Relaxed structures from a DFT study of Ca on Nb's site in Nb2O5 (C2/c)

They can include metastable forms and reference structures, such as a clean host or a free molecule. Learned potentials proposed many of the starting structures, and made any amorphous part.

A periodic cell (CaNb19O50, charge -2, net moment 1 μB), relaxed in DD-RSH-CAM:
70
Lattice="6.3972 -7.3394 0.0298 -7.8231 -2.4465 5.3619 -4.9713 -7.3394 -5.4214" pbc="T T T"
Nb -0.746 -13.514 -4.071
Nb -3.516 -11.014 -4.067
O -5.619 -6.992 -4.062
Ca -3.571 -6.255 -3.936
O -1.716 -10.117 -3.419
O -1.805 -15.02 -3.346
O 2.071 -11.821 -2.767
O -4.183 -9.471 -2.83
O -0.755 -12.466 -2.572
O -7.151 -10.027 -2.614
O -0.804 -7.579 -2.629
O -3.23 -11.833 -2.057
O 3.182 -9.418 -2.002
O -3.229 -7.041 -1.822
Nb -4.211 -13.383 -1.445
O -6.017 -12.839 -1.37
Nb -1.398 -11.001 -1.398
Nb -7.821 -8.524 -1.416
Nb 2.159 -10.952 -1.304
O 0.355 -10.3 -1.291
Nb -4.219 -8.559 -1.305
O -6.042 -7.921 -1.34
Nb -1.461 -6.09 -1.345
Nb 2.148 -6.088 -1.328
O 0.359 -5.503 -1.322
O -8.77 -11.976 -0.794
O -2.523 -14.373 -0.693
O -2.431 -9.457 -0.673
O 3.921 -7.008 -0.674
O -2.438 -4.555 -0.672
O -4.945 -14.932 -0.443
O -4.908 -10.05 -0.102
O 1.484 -7.629 -0.132
O -4.915 -5.135 -0.115
O 1.454 -2.732 -0.139
O -7.825 -9.515 0.044
O -7.835 -14.46 0.08
O -1.463 -11.969 0.069
O -1.428 -7.068 0.138
O -1.481 -2.198 0.08
O -10.184 -10.325 0.462
O -3.952 -12.556 0.671
O -3.953 -7.665 0.717
O 2.372 -5.194 0.654
O -3.938 -2.748 0.725
O -6.732 -11.648 1.277
Nb -8.587 -11.026 1.262
Nb -2.155 -8.605 1.311
O -6.755 -6.728 1.3
Nb -8.59 -6.129 1.322
Nb -2.169 -3.698 1.34
Nb -4.967 -11.062 1.365
O -0.353 -9.196 1.382
Nb 1.45 -8.565 1.375
Nb -4.973 -6.127 1.355
O -0.361 -4.264 1.375
O -3.146 -10.093 2.02
O -3.111 -5.223 1.989
O -9.424 -7.58 2.084
O 0.77 -6.965 2.463
O -5.656 -9.531 2.563
O -5.585 -4.669 2.579
O -2.166 -7.609 2.786
O -8.555 -5.075 2.757
O -4.651 -7.036 3.361
O -4.682 -2.108 3.351
Nb -2.864 -10.962 4.031
Nb -2.854 -6.142 4.02
O -1.051 -10.362 4.059
Nb -5.652 -3.617 4.053
